Magnetic moments of Pt6NiB3 (Cm)

The starting structure is that of FeRh6B3 (Cm), with Fe replaced by Ni, and Rh replaced by Pt.

VASP relaxed the atoms and the lattice in PBE, with PBE PAW potentials (B, Ni_pv, Pt), a 520 eV cutoff, Gaussian smearing of 0.1 eV and 4×4×5 k-points along the computed cell's own vectors. The spins are collinear and spin–orbit coupling is left out, so no moment has an orbital part. An atom's moment is the part within a sphere round it, so the atoms' moments needn't add up to the cell's.

Computing times, on virtual CPUs of a shared Intel Xeon server
Method | k-points | Work | Runs | Total CPU time
PBE (VASP) | 4×4×5 | 1 cell of 20 atoms, relaxed | 4 | 2.1 h
A total includes any relaxation, mostly from another method's geometry, and further runs for band edges, spin states, other properties or references, whose cells and meshes can differ.

The PBE formation energy is against the pure elements, each relaxed by the same method, and has no fitted corrections. In a test on known compounds, such values lay typically 0.05 eV per atom from measured enthalpies, and over 0.18 in one case of ten. It doesn't show whether the crystal is stable against other compounds.

The crystal is monoclinic (Cm). Its 20-atom cell in POSCAR format:
Pt6NiB3
1.0
6.6446 -3.8487 0.1029
6.6446 3.8487 0.1029
0.058 0 4.9216
B Ni Pt
6 2 12
Direct
0.3822 0.8212 0.2202
0.8146 0.8146 0.22
0.8212 0.3822 0.2202
0.62 0.1789 0.7298
0.1845 0.1845 0.7184
0.1789 0.62 0.7298
0.5587 0.9087 0.9911
0.9087 0.5587 0.9911
0.2444 0.873 0.6115
0.8708 0.8708 0.6254
0.873 0.2444 0.6115
0.7486 0.1235 0.118
0.1224 0.1224 0.1081
0.1235 0.7486 0.118
0.6687 0.6687 0.4579
0.33 0.33 0.9677
0.4536 0.4536 0.491
0.453 0.0853 0.4825
0.0853 0.453 0.4825
0.5584 0.5584 0.9808

Spin moments in μB, in the same order of atoms:
PBE: 0.00 0.00 0.00 0.00 0.00 0.00 0.00 0.00 0.00 0.00 0.00 0.00 0.00 0.00 0.00 0.00 0.00 0.00 0.00 0.00

Property | Method and value
Net spin moment of the 20-atom cell | PBE gives 0.00 μB
Formation energy | PBE gives −0.186 eV/atom
Volume | PBE gives 12.58 Å³ per atom

In PBE the state given has no atom with a moment of 0.1 μB or more, and no gap or one of under 0.1 eV. Its spins started with sizes of 1.5 μB on Ni. The crystal was first relaxed from a start with parallel spins, and one other pattern of signs was then tried at that geometry. That ended with much the same moments as the first. An order that wasn't tried may lie lower. The relaxation kept the symmetry of the atoms and their starting spins. Any distortions of under 0.02 Å were then averaged out.